Relaxed structures: CsHgF3

In CsHgF3, every Hg atom was replaced by Ca, Cd or Pb. Each began in the structure of CsHgF3, and the atoms and the lattice relaxed within its symmetry.

CsCdF3 (Pm-3m), held on the lattice of CsHgF3, relaxed in PBEsol (GPAW):
{"group": "Pm-3m", "cell": {"a": 4.579}, "sites": [["Cd", "1b", 0.5, 0.5, 0.5], ["Cs", "1a", 0, 0, 0], ["F", "3c", 0, 0.5, 0.5]]}
